Relaxed structures: ZrTiPd

Biaxial strain was applied to ZrTiPd in the (001) plane. Positive strain is tensile. Indices refer to the conventional cell of the ordered crystal (P4/nmm). The atoms and the rest of the lattice relaxed, so that the only stress is the imposed one.

ZrTiPd (P4/nmm), relaxed in rev-vdW-DF2 (VASP):
{"group": "P4/nmm", "origin": 2, "cell": {"a": 3.198, "c": 10.445}, "sites": [["Pd", "2c", 0.25, 0.25, 0.2766], ["Ti", "2c", 0.25, 0.25, 0.5792], ["Zr", "2c", 0.25, 0.25, 0.898]]}

ZrTiPd (P4/nmm), relaxed in optPBE-vdW (VASP):
{"group": "P4/nmm", "origin": 2, "cell": {"a": 3.218, "c": 10.59}, "sites": [["Pd", "2c", 0.25, 0.25, 0.2769], ["Ti", "2c", 0.25, 0.25, 0.579], ["Zr", "2c", 0.25, 0.25, 0.8985]]}

ZrTiPd (P4/nmm), -1.6% biaxial strain in the (001) plane, relaxed in r2SCAN (our DFT code):
{"group": "P4/nmm", "origin": 2, "cell": {"a": 3.144, "c": 10.874}, "sites": [["Pd", "2c", 0.25, 0.25, 0.2809], ["Ti", "2c", 0.25, 0.25, 0.5789], ["Zr", "2c", 0.25, 0.25, 0.8978]]}

ZrTiPd (P4/nmm), -1.6% biaxial strain in the (001) plane, relaxed in PBEsol (our DFT code):
{"group": "P4/nmm", "origin": 2, "cell": {"a": 3.126, "c": 10.704}, "sites": [["Pd", "2c", 0.25, 0.25, 0.2806], ["Ti", "2c", 0.25, 0.25, 0.5789], ["Zr", "2c", 0.25, 0.25, 0.8977]]}

ZrTiPd (P4/nmm), -1.6% biaxial strain in the (001) plane, relaxed in rev-vdW-DF2 (VASP):
{"group": "P4/nmm", "origin": 2, "cell": {"a": 3.147, "c": 10.753}, "sites": [["Pd", "2c", 0.25, 0.25, 0.2799], ["Ti", "2c", 0.25, 0.25, 0.5787], ["Zr", "2c", 0.25, 0.25, 0.8981]]}

ZrTiPd (P4/nmm), -1.6% biaxial strain in the (001) plane, relaxed in optPBE-vdW (VASP):
{"group": "P4/nmm", "origin": 2, "cell": {"a": 3.167, "c": 10.909}, "sites": [["Pd", "2c", 0.25, 0.25, 0.2803], ["Ti", "2c", 0.25, 0.25, 0.5785], ["Zr", "2c", 0.25, 0.25, 0.8991]]}

ZrTiPd (P4/nmm), -1.6% biaxial strain in the (001) plane, relaxed in HSE06 (our DFT code):
{"group": "P4/nmm", "origin": 2, "cell": {"a": 3.135, "c": 10.898}, "sites": [["Pd", "2c", 0.25, 0.25, 0.2789], ["Ti", "2c", 0.25, 0.25, 0.5779], ["Zr", "2c", 0.25, 0.25, 0.8992]]}

ZrTiPd (P4/nmm), -0.8% biaxial strain in the (001) plane, relaxed in r2SCAN (our DFT code):
{"group": "P4/nmm", "origin": 2, "cell": {"a": 3.169, "c": 10.712}, "sites": [["Pd", "2c", 0.25, 0.25, 0.2792], ["Ti", "2c", 0.25, 0.25, 0.5792], ["Zr", "2c", 0.25, 0.25, 0.8975]]}

ZrTiPd (P4/nmm), -0.8% biaxial strain in the (001) plane, relaxed in PBEsol (our DFT code):
{"group": "P4/nmm", "origin": 2, "cell": {"a": 3.152, "c": 10.539}, "sites": [["Pd", "2c", 0.25, 0.25, 0.2788], ["Ti", "2c", 0.25, 0.25, 0.5792], ["Zr", "2c", 0.25, 0.25, 0.8975]]}

ZrTiPd (P4/nmm), -0.8% biaxial strain in the (001) plane, relaxed in rev-vdW-DF2 (VASP):
{"group": "P4/nmm", "origin": 2, "cell": {"a": 3.173, "c": 10.588}, "sites": [["Pd", "2c", 0.25, 0.25, 0.2781], ["Ti", "2c", 0.25, 0.25, 0.579], ["Zr", "2c", 0.25, 0.25, 0.8979]]}

ZrTiPd (P4/nmm), -0.8% biaxial strain in the (001) plane, relaxed in optPBE-vdW (VASP):
{"group": "P4/nmm", "origin": 2, "cell": {"a": 3.192, "c": 10.74}, "sites": [["Pd", "2c", 0.25, 0.25, 0.2784], ["Ti", "2c", 0.25, 0.25, 0.5788], ["Zr", "2c", 0.25, 0.25, 0.8986]]}

ZrTiPd (P4/nmm), -0.8% biaxial strain in the (001) plane, relaxed in HSE06 (our DFT code):
{"group": "P4/nmm", "origin": 2, "cell": {"a": 3.16, "c": 10.708}, "sites": [["Pd", "2c", 0.25, 0.25, 0.277], ["Ti", "2c", 0.25, 0.25, 0.5785], ["Zr", "2c", 0.25, 0.25, 0.8986]]}

ZrTiPd (P4/nmm), +0.8% biaxial strain in the (001) plane, relaxed in r2SCAN (our DFT code):
{"group": "P4/nmm", "origin": 2, "cell": {"a": 3.22, "c": 10.444}, "sites": [["Pd", "2c", 0.25, 0.25, 0.2765], ["Ti", "2c", 0.25, 0.25, 0.5795], ["Zr", "2c", 0.25, 0.25, 0.8979]]}

ZrTiPd (P4/nmm), +0.8% biaxial strain in the (001) plane, relaxed in PBEsol (our DFT code):
{"group": "P4/nmm", "origin": 2, "cell": {"a": 3.203, "c": 10.271}, "sites": [["Pd", "2c", 0.25, 0.25, 0.2758], ["Ti", "2c", 0.25, 0.25, 0.5796], ["Zr", "2c", 0.25, 0.25, 0.8979]]}

ZrTiPd (P4/nmm), +0.8% biaxial strain in the (001) plane, relaxed in rev-vdW-DF2 (VASP):
{"group": "P4/nmm", "origin": 2, "cell": {"a": 3.224, "c": 10.322}, "sites": [["Pd", "2c", 0.25, 0.25, 0.2753], ["Ti", "2c", 0.25, 0.25, 0.5793], ["Zr", "2c", 0.25, 0.25, 0.8982]]}

ZrTiPd (P4/nmm), +0.8% biaxial strain in the (001) plane, relaxed in optPBE-vdW (VASP):
{"group": "P4/nmm", "origin": 2, "cell": {"a": 3.244, "c": 10.461}, "sites": [["Pd", "2c", 0.25, 0.25, 0.2756], ["Ti", "2c", 0.25, 0.25, 0.5791], ["Zr", "2c", 0.25, 0.25, 0.8987]]}

ZrTiPd (P4/nmm), +0.8% biaxial strain in the (001) plane, relaxed in HSE06 (our DFT code):
{"group": "P4/nmm", "origin": 2, "cell": {"a": 3.211, "c": 10.468}, "sites": [["Pd", "2c", 0.25, 0.25, 0.2752], ["Ti", "2c", 0.25, 0.25, 0.5789], ["Zr", "2c", 0.25, 0.25, 0.8989]]}

ZrTiPd (P4/nmm), +1.6% biaxial strain in the (001) plane, relaxed in r2SCAN (our DFT code):
{"group": "P4/nmm", "origin": 2, "cell": {"a": 3.246, "c": 10.329}, "sites": [["Pd", "2c", 0.25, 0.25, 0.2753], ["Ti", "2c", 0.25, 0.25, 0.5796], ["Zr", "2c", 0.25, 0.25, 0.8982]]}

ZrTiPd (P4/nmm), +1.6% biaxial strain in the (001) plane, relaxed in PBEsol (our DFT code):
{"group": "P4/nmm", "origin": 2, "cell": {"a": 3.228, "c": 10.161}, "sites": [["Pd", "2c", 0.25, 0.25, 0.2745], ["Ti", "2c", 0.25, 0.25, 0.5797], ["Zr", "2c", 0.25, 0.25, 0.8982]]}

ZrTiPd (P4/nmm), +1.6% biaxial strain in the (001) plane, relaxed in rev-vdW-DF2 (VASP):
{"group": "P4/nmm", "origin": 2, "cell": {"a": 3.25, "c": 10.213}, "sites": [["Pd", "2c", 0.25, 0.25, 0.2742], ["Ti", "2c", 0.25, 0.25, 0.5793], ["Zr", "2c", 0.25, 0.25, 0.8985]]}

ZrTiPd (P4/nmm), +1.6% biaxial strain in the (001) plane, relaxed in optPBE-vdW (VASP):
{"group": "P4/nmm", "origin": 2, "cell": {"a": 3.269, "c": 10.347}, "sites": [["Pd", "2c", 0.25, 0.25, 0.2744], ["Ti", "2c", 0.25, 0.25, 0.5792], ["Zr", "2c", 0.25, 0.25, 0.8989]]}

ZrTiPd (P4/nmm), +1.6% biaxial strain in the (001) plane, relaxed in HSE06 (our DFT code):
{"group": "P4/nmm", "origin": 2, "cell": {"a": 3.237, "c": 10.358}, "sites": [["Pd", "2c", 0.25, 0.25, 0.2741], ["Ti", "2c", 0.25, 0.25, 0.579], ["Zr", "2c", 0.25, 0.25, 0.8991]]}

ZrTiPd (P4/nmm), +1.6% biaxial strain in the (001) plane, other dimensions held, relaxed in r2SCAN (our DFT code):
{"group": "P4/nmm", "origin": 2, "cell": {"a": 3.246, "c": 10.572}, "sites": [["Pd", "2c", 0.25, 0.25, 0.2771], ["Ti", "2c", 0.25, 0.25, 0.5796], ["Zr", "2c", 0.25, 0.25, 0.8976]]}

ZrTiPd (P4/nmm), +1.6% biaxial strain in the (001) plane, other dimensions held, relaxed in PBEsol (our DFT code):
{"group": "P4/nmm", "origin": 2, "cell": {"a": 3.228, "c": 10.395}, "sites": [["Pd", "2c", 0.25, 0.25, 0.2764], ["Ti", "2c", 0.25, 0.25, 0.5798], ["Zr", "2c", 0.25, 0.25, 0.8976]]}

ZrTiPd (P4/nmm), +1.6% biaxial strain in the (001) plane, other dimensions held, relaxed in rev-vdW-DF2 (VASP):
{"group": "P4/nmm", "origin": 2, "cell": {"a": 3.25, "c": 10.445}, "sites": [["Pd", "2c", 0.25, 0.25, 0.2758], ["Ti", "2c", 0.25, 0.25, 0.5794], ["Zr", "2c", 0.25, 0.25, 0.898]]}

ZrTiPd (P4/nmm), +1.6% biaxial strain in the (001) plane, other dimensions held, relaxed in optPBE-vdW (VASP):
{"group": "P4/nmm", "origin": 2, "cell": {"a": 3.269, "c": 10.591}, "sites": [["Pd", "2c", 0.25, 0.25, 0.2761], ["Ti", "2c", 0.25, 0.25, 0.5793], ["Zr", "2c", 0.25, 0.25, 0.8986]]}

ZrTiPd (P4/nmm), +1.6% biaxial strain in the (001) plane, other dimensions held, relaxed in HSE06 (our DFT code):
{"group": "P4/nmm", "origin": 2, "cell": {"a": 3.237, "c": 10.584}, "sites": [["Pd", "2c", 0.25, 0.25, 0.2756], ["Ti", "2c", 0.25, 0.25, 0.579], ["Zr", "2c", 0.25, 0.25, 0.8988]]}
